CaTi2In2Ga2 (Imm2)

CaTi2In2Ga2 was modelled from CaTi2Ga4 (I4/mmm) by replacing 50% of the Ga by In in an ordered pattern.

Structure relaxed by r2SCAN in our DFT code. Relaxed separately: the hybrid HSE06 (our DFT code), PBEsol (our DFT code) and the machine-learned potential PET-OMat-S.

Computing times, on virtual CPUs of a shared AMD EPYC server
Method | k-points | One run
r2SCAN (our DFT code) | 8×8×8 | 92 s on 1 CPU
PBEsol (our DFT code) | 8×8×8 | 72 s on 1 CPU
SCAN+rVV10 (VASP) | 8×8×8 | not given
r2SCAN+SOC (our DFT code) | 8×8×8 | 2.2 min on 2 CPUs
HSE03 (our DFT code) | 7×7×7 | 61 s on 6 CPUs
HSE06 (our DFT code) | 7×7×7 | 72 s on 6 CPUs
PET-OMat-S | n/a | under 1 s on 1 CPU
One run is the wall time to compute the 7-atom cell from scratch, at fixed geometry with those k-points, plus any analysis of its bands, orbitals and charges, which differs between methods.

HSE06 tends to make a metal's bands too wide and its moments too large, so a GGA is often nearer to measurement. The density of states is a broadened average over interpolated bands, and can be 20% or more from the value at the Fermi level itself.

data_CaTi2In2Ga2
_symmetry_space_group_name_H-M 'Imm2'
_symmetry_Int_Tables_number 44
_cell_length_a 5.468
_cell_length_b 7.176
_cell_length_c 7.128
_cell_angle_alpha 90
_cell_angle_beta 90
_cell_angle_gamma 90
loop_
_atom_site_label
_atom_site_fract_x
_atom_site_fract_y
_atom_site_fract_z
Ca1 0 0 0.9898
Ti1 0.2514 0 0.499
Ga1 0 0.3024 0.7058
In1 0 0.2943 0.3003

Property | r2SCAN | HSE06 | PBEsol | PET-OMat-S
Formation energy (eV/atom) | −0.381 | −0.336 | −0.357 | −0.315
Volume per atom (Å³) | 19.98 | 20.07 | 19.42 | 20.35
Bulk modulus (GPa) | 81 | 80 | 82 | 68
Density of states within 0.4 eV of E_F (states/eV per atom) | 0.74 | 0.58 | 0.78 | n/a
Shear modulus (GPa) | 47 | 46 | 47 | 38
Debye temperature from elasticity (K) | 341 | 338 | 341 | 307

It has no band gap in r2SCAN, and the states at the Fermi level are mainly Ti d. It has none in HSE03 or HSE06 either.

At 0 K, PBEsol finds no imaginary vibration at the zone centre. Its r2SCAN energy of mixing from CaTi2Ga4 and CaTi2In4 in the I4/mmm structure is +34 meV/atom.